Crystal record: HgSiSbAs (I212121)

This crystal was built from CdSiAs2 (I-42d) by replacing 50% of the As by Sb in an ordered pattern, then replacing Cd by Hg.

r2SCAN: meta-GGA DFT (VASP), gave the structure
PET-MAD-S 1.6: machine-learned potential, relaxed for itself
TASK: meta-GGA DFT (VASP), at the r2SCAN geometry

Computing times, on virtual CPUs of a shared Intel Xeon server
Method | k-points | One run
r2SCAN (VASP) | 5×5×5 | not given
r2SCAN (GPAW) | 5×5×5 | 12 min on 8 CPUs
MS2 (GPAW) | 5×5×5 | 7.4 min on 6 CPUs
TASK (VASP) | 5×5×5 | not given
PET-MAD-S 1.6 | n/a | under 1 s on 1 CPU
One run is the wall time to compute the 8-atom cell from scratch, at fixed geometry with those k-points, plus any analysis of its bands, orbitals and charges, which differs between methods.

Spin-orbit coupling is left out of the properties listed below, though the crystal holds Hg and Sb. TASK is a meta-GGA for band gaps, whose exchange depends strongly on the kinetic energy density, with LDA correlation.

The crystal is orthorhombic (I212121). Its primitive cell in JSON:
{"lattice_angstrom": [[-3.0419, 3.093, 5.7895], [3.0419, -3.093, 5.7895], [3.0419, 3.093, -5.7895]], "species": ["Si", "Si", "As", "As", "Sb", "Sb", "Hg", "Hg"], "fractional": [[0.2616, 0.7616, 0.5], [0.4884, 0.4884, 0.0], [0.5869, 0.625, 0.4619], [0.1631, 0.125, 0.5381], [0.375, 0.8438, 0.9688], [0.875, 0.4062, 0.0312], [0.7557, 0.2557, 0.5], [0.9943, 0.9943, 0.0]]}

Method | Band gap (eV) | Formation energy (eV/atom) | Volume per atom (Å³) | Bulk modulus (GPa)
r2SCAN | 0.00 | 0.061 | 27.24 | n/a
PET-MAD-S 1.6 | n/a | 0.055 | 27.18 | 58
TASK | 0.11 | n/a | n/a | n/a

It has no band gap in r2SCAN.

At 0 K, PET-MAD-S 1.6 finds no imaginary vibration in a supercell of 64 atoms. In r2SCAN it is unstable against its elements.